Relaxed structures: Ba2ZrPbO6

In Ba2ZrPbO6, one O atom in 24 (next to 2 Pb) was replaced by N, F or As. All runs used one cell of 40 atoms, in which the atoms and the lattice relaxed.

N substituting for O (next to 2 Pb) in Ba2ZrPbO6 (P4/mmm), 1 in 24, spin-polarized, relaxed in PBE (Quantum ESPRESSO):
{"group": "I4/mmm", "cell": {"a": 12.115, "c": 8.589}, "sites": [["Ba", "8i", 0, 0.2528, 0], ["Ba", "8j", 0, 0.2494, 0.5], ["N", "2a", 0, 0, 0], ["O", "2b", 0, 0, 0.5], ["O", "4c", 0, 0.5, 0], ["O", "8h", 0.2475, 0.2475, 0], ["O", "16k", 0.1276, 0.3724, 0.25], ["O", "16m", 0.1284, 0.1284, 0.256], ["Pb", "4d", 0, 0.5, 0.25], ["Pb", "4e", 0, 0, 0.2515], ["Zr", "8f", 0.25, 0.25, 0.25]]}

F substituting for O (next to 2 Pb) in Ba2ZrPbO6 (P4/mmm), 1 in 24, relaxed in PBE (Quantum ESPRESSO):
{"group": "I4/mmm", "cell": {"a": 12.13, "c": 8.664}, "sites": [["Ba", "8i", 0, 0.2525, 0], ["Ba", "8j", 0, 0.255, 0.5], ["F", "2a", 0, 0, 0], ["O", "2b", 0, 0, 0.5], ["O", "4c", 0, 0.5, 0], ["O", "8h", 0.2396, 0.2396, 0.5], ["O", "16k", 0.1278, 0.3722, 0.25], ["O", "16m", 0.1292, 0.1292, 0.2282], ["Pb", "4d", 0, 0.5, 0.25], ["Pb", "4e", 0, 0, 0.2568], ["Zr", "8f", 0.25, 0.25, 0.25]]}

As substituting for O (next to 2 Pb) in Ba2ZrPbO6 (P4/mmm), 1 in 24, spin-polarized, relaxed in PBE (Quantum ESPRESSO):
{"group": "I4/mmm", "cell": {"a": 12.131, "c": 8.891}, "sites": [["As", "2a", 0, 0, 0], ["Ba", "8i", 0, 0.2674, 0], ["Ba", "8j", 0, 0.2499, 0.5], ["O", "2b", 0, 0, 0.5], ["O", "4c", 0, 0.5, 0], ["O", "8h", 0.2358, 0.2358, 0], ["O", "16k", 0.1271, 0.3729, 0.25], ["O", "16m", 0.1305, 0.1305, 0.2844], ["Pb", "4d", 0, 0.5, 0.25], ["Pb", "4e", 0, 0, 0.2751], ["Zr", "8f", 0.25, 0.25, 0.25]]}
